Relaxed structures: WPd7

In WPd7, one Pd atom in 28 (next to 8 Pd and 4 W) was replaced by Pt or Au. All runs used one cell of 32 atoms, in which the atoms and the lattice relaxed.

Pt substituting for Pd (next to 8 Pd and 4 W) in WPd7 (I4/mmm), 1 in 28, relaxed in r2SCAN:
{"group": "C2/m", "cell": {"a": 11.102, "b": 11.101, "c": 8.23, "beta": 109.7}, "sites": [["Pd", "2b", 0, 0.5, 0], ["Pd", "4e", 0.25, 0.25, 0], ["Pd", "4i", 0.1235, 0.5, 0.4949], ["Pd", "4i", 0.1245, 0, 0.4968], ["Pd", "8j", 0.0651, 0.1254, 0.7593], ["Pd", "8j", 0.0652, 0.3751, 0.7609], ["Pd", "8j", 0.1262, 0.2502, 0.5048], ["Pd", "8j", 0.1846, 0.375, 0.2389], ["Pd", "8j", 0.1855, 0.1252, 0.2407], ["Pt", "2a", 0, 0, 0], ["W", "4g", 0, 0.2493, 0], ["W", "4i", 0.2493, 0, 0]]}

Pt substituting for Pd (next to 8 Pd and 4 W) in WPd7 (I4/mmm), 1 in 28, relaxed in PBEsol (doubtful: it relaxed to a cell whose proportions differ from the given one's by over 8%):
{"group": "C2/m", "cell": {"a": 11.028, "b": 11.026, "c": 8.169, "beta": 109.72}, "sites": [["Pd", "2b", 0, 0.5, 0], ["Pd", "4e", 0.25, 0.25, 0], ["Pd", "4i", 0.1236, 0.5, 0.4954], ["Pd", "4i", 0.1244, 0, 0.497], ["Pd", "8j", 0.0648, 0.1253, 0.7581], ["Pd", "8j", 0.0648, 0.3751, 0.7594], ["Pd", "8j", 0.1261, 0.2502, 0.5044], ["Pd", "8j", 0.185, 0.375, 0.2406], ["Pd", "8j", 0.1858, 0.1252, 0.242], ["Pt", "2a", 0, 0, 0], ["W", "4g", 0, 0.2496, 0], ["W", "4i", 0.2496, 0, 0]]}

Au substituting for Pd (next to 8 Pd and 4 W) in WPd7 (I4/mmm), 1 in 28, relaxed in r2SCAN:
{"group": "C2/m", "cell": {"a": 11.135, "b": 11.135, "c": 8.222, "beta": 109.79}, "sites": [["Au", "2a", 0, 0, 0], ["Pd", "2b", 0, 0.5, 0], ["Pd", "4e", 0.25, 0.25, 0], ["Pd", "4i", 0.1237, 0.5, 0.4949], ["Pd", "4i", 0.1238, 0, 0.4947], ["Pd", "8j", 0.0651, 0.375, 0.7603], ["Pd", "8j", 0.0655, 0.1258, 0.7594], ["Pd", "8j", 0.1262, 0.2501, 0.505], ["Pd", "8j", 0.1849, 0.375, 0.2398], ["Pd", "8j", 0.1858, 0.1257, 0.2405], ["W", "4g", 0, 0.2535, 0], ["W", "4i", 0.2465, 0.5, 0.0001]]}

Au substituting for Pd (next to 8 Pd and 4 W) in WPd7 (I4/mmm), 1 in 28, relaxed in PBEsol (doubtful: it relaxed to a cell whose proportions differ from the given one's by over 8%):
{"group": "C2/m", "cell": {"a": 11.056, "b": 11.054, "c": 8.164, "beta": 109.8}, "sites": [["Au", "2a", 0, 0, 0], ["Pd", "2b", 0, 0.5, 0], ["Pd", "4e", 0.25, 0.25, 0], ["Pd", "4i", 0.1238, 0.5, 0.4954], ["Pd", "4i", 0.1239, 0, 0.4952], ["Pd", "8j", 0.0647, 0.375, 0.7588], ["Pd", "8j", 0.0652, 0.1257, 0.7581], ["Pd", "8j", 0.1261, 0.2501, 0.5045], ["Pd", "8j", 0.1853, 0.375, 0.2413], ["Pd", "8j", 0.1861, 0.1257, 0.2418], ["W", "4g", 0, 0.2534, 0], ["W", "4i", 0.2466, 0.5, 0.0001]]}
